In6Ga2PNAs6 (P1)

In6Ga2PNAs6 was modelled from In3GaNAs3 (Cm; itself made from InAs by substitution) by replacing 50% of the N by P in an ordered pattern.

Structure relaxed by r2SCAN in the program VASP. Relaxed separately: PBEsol (VASP) and the machine-learned potential PET-MAD-S 1.6.

Computing times, on virtual CPUs of a shared Intel Xeon server
Method | k-points | One run
r2SCAN (VASP) | 5×5×5 | 8.4 min on 16 CPUs
PBEsol (VASP) | 5×5×5 | 3.8 min on 16 CPUs
HSE06 (VASP) | 3×3×3 | 44 min on 16 CPUs
PET-MAD-S 1.6 | n/a | under 1 s on 1 CPU
One run is the wall time to compute the 16-atom cell from scratch, at fixed geometry with those k-points, plus any analysis of its bands, orbitals and charges, which differs between methods.

The formation energy's elemental references include orthorhombic P. A review of the runs doubts the band gap from r2SCAN (VASP) and HSE06 (VASP), as the k-points may have missed a band edge, or a crossing of bands.

The crystal is triclinic (P1). Its primitive cell in POSCAR format:
In6Ga2PNAs6
1.0
-6.8294 2.0679 -0.0222
-0.0048 8.2558 0.0004
1.2209 -4.129 -7.0413
P N Ga As In
1 1 2 6 6
Direct
0.4947 0.2575 0.762
0.4924 0.7605 0.7677
0.3899 0.91 0.0177
0.382 0.435 0.0562
0.0223 0.9835 0.9897
0.0154 0.4998 0.9953
0.0039 0.9957 0.5042
0.9951 0.5118 0.5147
0.4852 0.7478 0.2327
0.4921 0.2428 0.2328
0.8686 0.1934 0.8199
0.8232 0.702 0.8156
0.8703 0.6808 0.3038
0.8888 0.1833 0.308
0.3895 0.924 0.5896
0.3866 0.472 0.5903

Property | r2SCAN | PBEsol | PET-MAD-S 1.6
Band gap (eV) | 0.02 | 0.00 | n/a
Formation energy (eV/atom) | −0.295 | −0.138 | −0.288
Volume per atom (Å³) | 24.82 | 24.59 | 24.76
Bulk modulus (GPa) | n/a | n/a | 64

The r2SCAN gap is so narrow that the bands may be crossed or inverted. The tight-binding model GFN1-xTB has no result, as it failed a test of convergence.

At 0 K, PET-MAD-S 1.6 finds no imaginary vibration at the zone centre. Its r2SCAN energy of mixing from In3GaNAs3 and In3GaPAs3 in the Cm structure is +7 meV/atom.